Relaxed structures: Pb3ZrTi2O9

Biaxial strain was applied to Pb3ZrTi2O9 in the (001) plane. Positive strain is tensile. Indices refer to the conventional cell of the ordered crystal (Pmm2). On the tetragonal axes of the simpler crystal in which Ti and Zr aren't told apart, (001) is of the type {001}. The atoms and the rest of the lattice relaxed, so that the only stress is the imposed one.

Pb3ZrTi2O9 (Pmm2), -1% biaxial strain in the (001) plane, relaxed in r2SCAN (VASP):
{"group": "Pmm2", "cell": {"a": 3.94, "b": 11.713, "c": 4.419}, "sites": [["O", "1b", 0, 0.5, 0.4725], ["O", "1c", 0.5, 0, 0.4831], ["O", "1d", 0.5, 0.5, 0.0241], ["O", "2g", 0, 0.1626, 0.4935], ["O", "2h", 0.5, 0.1631, 0.9851], ["O", "2h", 0.5, 0.3234, 0.4872], ["Pb", "1a", 0, 0, 0.1349], ["Pb", "2g", 0, 0.3254, 0.1341], ["Ti", "2h", 0.5, 0.1623, 0.5873], ["Zr", "1d", 0.5, 0.5, 0.5815]]}

Pb3ZrTi2O9 (Pmm2), -1% biaxial strain in the (001) plane, relaxed in PBE (VASP) (doubtful: it relaxed to a cell whose proportions differ from the given one's by over 8%):
{"group": "Pmm2", "cell": {"a": 3.914, "b": 11.654, "c": 4.759}, "sites": [["O", "1b", 0, 0.5, 0.4687], ["O", "1c", 0.5, 0, 0.4792], ["O", "1d", 0.5, 0.5, 0.0031], ["O", "2g", 0, 0.1628, 0.4899], ["O", "2h", 0.5, 0.1636, 0.9628], ["O", "2h", 0.5, 0.3244, 0.4832], ["Pb", "1a", 0, 0, 0.1549], ["Pb", "2g", 0, 0.3266, 0.1526], ["Ti", "2h", 0.5, 0.1625, 0.5955], ["Zr", "1d", 0.5, 0.5, 0.5969]]}

Pb3ZrTi2O9 (Pmm2), +1% biaxial strain in the (001) plane, relaxed in r2SCAN (VASP):
{"group": "Pmm2", "cell": {"a": 4.019, "b": 11.949, "c": 4.242}, "sites": [["O", "1b", 0, 0.5, 0.4813], ["O", "1c", 0.5, 0, 0.4881], ["O", "1d", 0.5, 0.5, 0.0294], ["O", "2g", 0, 0.1625, 0.4957], ["O", "2h", 0.5, 0.1628, 0.9944], ["O", "2h", 0.5, 0.3227, 0.492], ["Pb", "1a", 0, 0, 0.1292], ["Pb", "2g", 0, 0.3242, 0.1282], ["Ti", "2h", 0.5, 0.1623, 0.5785], ["Zr", "1d", 0.5, 0.5, 0.5651]]}

Pb3ZrTi2O9 (Pmm2), +1% biaxial strain in the (001) plane, relaxed in PBE (VASP):
{"group": "Pmm2", "cell": {"a": 3.993, "b": 11.889, "c": 4.49}, "sites": [["O", "1b", 0, 0.5, 0.475], ["O", "1c", 0.5, 0, 0.4835], ["O", "1d", 0.5, 0.5, 0.0161], ["O", "2g", 0, 0.1627, 0.4919], ["O", "2h", 0.5, 0.1633, 0.9768], ["O", "2h", 0.5, 0.3237, 0.4877], ["Pb", "1a", 0, 0, 0.1441], ["Pb", "2g", 0, 0.3256, 0.1416], ["Ti", "2h", 0.5, 0.1625, 0.5872], ["Zr", "1d", 0.5, 0.5, 0.5813]]}

Pb3ZrTi2O9 (Pmm2), +2% biaxial strain in the (001) plane, relaxed in r2SCAN (VASP):
{"group": "Pmm2", "cell": {"a": 4.059, "b": 12.068, "c": 4.181}, "sites": [["O", "1b", 0, 0.5, 0.4858], ["O", "1c", 0.5, 0, 0.4899], ["O", "1d", 0.5, 0.5, 0.0299], ["O", "2g", 0, 0.1625, 0.4962], ["O", "2h", 0.5, 0.1627, 0.9971], ["O", "2h", 0.5, 0.3224, 0.4934], ["Pb", "1a", 0, 0, 0.1288], ["Pb", "2g", 0, 0.3237, 0.1276], ["Ti", "2h", 0.5, 0.1623, 0.5747], ["Zr", "1d", 0.5, 0.5, 0.5582]]}

Pb3ZrTi2O9 (Pmm2), +2% biaxial strain in the (001) plane, relaxed in PBE (VASP):
{"group": "Pmm2", "cell": {"a": 4.033, "b": 12.007, "c": 4.377}, "sites": [["O", "1b", 0, 0.5, 0.4794], ["O", "1c", 0.5, 0, 0.486], ["O", "1d", 0.5, 0.5, 0.0213], ["O", "2g", 0, 0.1627, 0.4931], ["O", "2h", 0.5, 0.1632, 0.9832], ["O", "2h", 0.5, 0.3234, 0.4901], ["Pb", "1a", 0, 0, 0.1397], ["Pb", "2g", 0, 0.3251, 0.1369], ["Ti", "2h", 0.5, 0.1625, 0.5827], ["Zr", "1d", 0.5, 0.5, 0.5724]]}

Pb3ZrTi2O9 (Pmm2), +2% biaxial strain in the (001) plane, other dimensions held, relaxed in r2SCAN (VASP):
{"group": "Pmm2", "cell": {"a": 4.059, "b": 12.068, "c": 4.321}, "sites": [["O", "1b", 0, 0.5, 0.4818], ["O", "1c", 0.5, 0, 0.4854], ["O", "1d", 0.5, 0.5, 0.0228], ["O", "2g", 0, 0.1625, 0.4919], ["O", "2h", 0.5, 0.1629, 0.9847], ["O", "2h", 0.5, 0.3228, 0.4895], ["Pb", "1a", 0, 0, 0.1413], ["Pb", "2g", 0, 0.3244, 0.1397], ["Ti", "2h", 0.5, 0.1624, 0.5799], ["Zr", "1d", 0.5, 0.5, 0.5679]]}

Pb3ZrTi2O9 (Pmm2), +2% biaxial strain in the (001) plane, other dimensions held, relaxed in PBE (VASP):
{"group": "Pmm2", "cell": {"a": 4.033, "b": 12.007, "c": 4.628}, "sites": [["O", "1b", 0, 0.5, 0.4759], ["O", "1c", 0.5, 0, 0.4817], ["O", "1d", 0.5, 0.5, 0.0034], ["O", "2g", 0, 0.1628, 0.4883], ["O", "2h", 0.5, 0.1638, 0.9631], ["O", "2h", 0.5, 0.324, 0.4852], ["Pb", "1a", 0, 0, 0.1601], ["Pb", "2g", 0, 0.326, 0.1568], ["Ti", "2h", 0.5, 0.1627, 0.5883], ["Zr", "1d", 0.5, 0.5, 0.5858]]}
